Relaxed structures: TiNb2V3N6

One point defect at a time was put into TiNb2V3N6: N vacancy (site 4 of 6); V vacancy (site 3 of 3); V-on-Nb antisite (site 1 of 2). The perfect cell has 36 atoms. Its lattice was held, and the atoms relaxed.

TiNb2V3N6 (P1), relaxed in PBEsol:
36
Lattice="-2.7821 -2.0961 -5.6794 1.9155 4.1922 -5.7102 4.6976 -6.2883 -0.0308" pbc="T T T"
N 2.089 -2.097 -10.495
Nb 0.095 2.095 -9.5
N 0.007 0 -9.411
V 2.68 -2.096 -8.654
N 2.828 -4.193 -8.61
N 2.828 -0.001 -8.61
Ti 1.02 -4.192 -7.589
Ti 1.02 0 -7.589
N 1.065 -2.096 -7.509
N 1.065 2.096 -7.509
N 3.808 -2.095 -6.764
N -0.89 0.001 -6.733
Nb 3.818 -4.191 -6.64
Nb -0.879 -2.095 -6.609
Nb 3.818 0.001 -6.64
N 1.832 -4.192 -5.699
N 6.53 -2.096 -5.729
N 1.832 0 -5.699
V 2.135 -6.288 -5.633
V 2.135 -2.096 -5.633
V 2.135 2.096 -5.633
V -0.125 -4.192 -4.798
N 4.871 -4.193 -4.816
N 0.173 -2.097 -4.785
V 4.573 -2.096 -4.829
V -0.125 0 -4.798
Nb 2.877 -4.193 -3.82
Nb 2.877 -0.001 -3.82
N 2.789 -6.289 -3.731
N 2.789 -2.097 -3.731
V 5.462 -4.192 -2.974
V 0.764 -2.096 -2.943
N 0.912 -0.001 -2.9
Ti 3.802 -6.288 -1.91
N 3.847 -4.192 -1.83
N 1.893 -2.095 -1.054

A neutral N vacancy (site 4 of 6) in TiNb2V3N6 (P1), 36-atom cell, relaxed in PBEsol:
35
Lattice="-2.7821 -2.0961 -5.6794 1.9155 4.1922 -5.7102 4.6976 -6.2883 -0.0308" pbc="T T T"
N 2.079 -2.085 -10.496
Nb 0.093 2.11 -9.57
N 0.034 0.006 -9.483
N 2.844 -4.173 -8.58
V 2.668 -2.049 -8.643
N 2.829 0.005 -8.593
Ti 1.02 -4.189 -7.624
Ti 1.005 -0.006 -7.566
N 1.044 2.093 -7.573
N 1.031 -2.106 -7.537
N 3.778 -2.065 -6.705
N -0.909 -0.053 -6.735
Nb 3.809 -4.204 -6.599
Nb -0.9 -2.184 -6.642
Nb 3.82 0.076 -6.639
V 2.065 2.089 -5.756
N 1.824 -4.191 -5.724
N 6.516 -2.097 -5.741
N 1.819 0.009 -5.714
V 2.129 -6.291 -5.64
V 2.061 -2.068 -5.626
N 4.881 -4.214 -4.801
V -0.134 -0.042 -4.797
V -0.006 -4.151 -4.73
N 0.156 -2.096 -4.731
V 4.637 -2.126 -4.75
Nb 2.861 -4.196 -3.851
Nb 2.858 -0.001 -3.866
N 2.796 -2.103 -3.759
N 2.783 -6.281 -3.718
V 5.497 -4.201 -2.962
N 0.896 -0.014 -2.925
V 0.936 -2.104 -2.759
Ti 3.802 -6.284 -1.879
N 3.834 -4.177 -1.858

A neutral V vacancy (site 3 of 3) in TiNb2V3N6 (P1), 36-atom cell, spin-polarized, relaxed in PBEsol:
35
Lattice="-2.7821 -2.0961 -5.6794 1.9155 4.1922 -5.7102 4.6976 -6.2883 -0.0308" pbc="T T T"
N 2.053 -2.087 -10.485
Nb 0.01 2.091 -9.494
N 0.008 -0.017 -9.443
V 2.754 -2.01 -8.712
N 2.832 0.009 -8.589
N 2.873 -4.183 -8.512
Ti 1.074 -4.189 -7.657
N 1.088 -2.091 -7.571
Ti 1.037 0.006 -7.56
N 1.047 2.099 -7.541
N 3.775 -2.096 -6.771
N -0.89 0.014 -6.662
Nb -0.857 -2.096 -6.583
Nb 3.841 -0.039 -6.563
Nb 3.831 -4.164 -6.54
V 2.041 -6.464 -5.682
N 1.828 -4.217 -5.717
V 2.072 -2.088 -5.677
N 6.555 -2.094 -5.748
N 1.838 0.038 -5.701
V 2.045 2.278 -5.695
N 4.85 -4.175 -4.768
N 0.135 -2.101 -4.778
V -0.099 -4.233 -4.714
V -0.064 0.049 -4.713
Nb 2.867 -4.147 -3.864
Nb 2.862 -0.046 -3.855
N 2.804 -6.278 -3.776
N 2.791 -2.098 -3.775
V 5.526 -4.225 -3.043
V 0.815 -2.171 -2.99
N 0.914 -0.035 -2.857
Ti 3.769 -6.294 -1.883
N 3.86 -4.197 -1.879
N 1.893 -2.113 -1.001

A neutral V-on-Nb antisite (site 1 of 2) in TiNb2V3N6 (P1), 36-atom cell, relaxed in PBEsol:
36
Lattice="-2.7821 -2.0961 -5.6794 1.9155 4.1922 -5.7102 4.6976 -6.2883 -0.0308" pbc="T T T"
N 2.087 -2.056 -10.49
Nb 0.116 2.081 -9.515
N 0.004 -0.023 -9.446
V 2.685 -2.219 -8.67
N 2.84 -0.047 -8.588
N 2.872 -4.181 -8.546
Ti 1.047 -4.193 -7.571
Ti 1.014 0.033 -7.599
N 1.053 -2.094 -7.544
N 0.997 2.086 -7.502
N -0.895 0.019 -6.758
N 3.812 -2.192 -6.708
Nb -0.881 -2.102 -6.598
Nb 3.814 -0.018 -6.62
V 3.817 -4.312 -6.55
V 2.125 -6.217 -5.693
N 1.877 -4.159 -5.727
V 2.152 -2.056 -5.664
N 6.537 -2.084 -5.727
N 1.81 -0.019 -5.714
V 2.069 2.058 -5.681
V -0.123 0.085 -4.858
N 4.837 -4.156 -4.82
V 4.615 -2.069 -4.78
N 0.174 -2.032 -4.769
V -0.093 -4.099 -4.742
Nb 2.868 -4.202 -3.862
N 2.814 -6.297 -3.77
Nb 2.849 -0.025 -3.846
N 2.786 -2.111 -3.735
V 5.503 -4.067 -2.943
V 0.788 -2.157 -2.938
N 0.895 0.01 -2.891
Ti 3.764 -6.336 -1.882
N 3.831 -4.206 -1.859
N 1.894 -2.102 -1.023
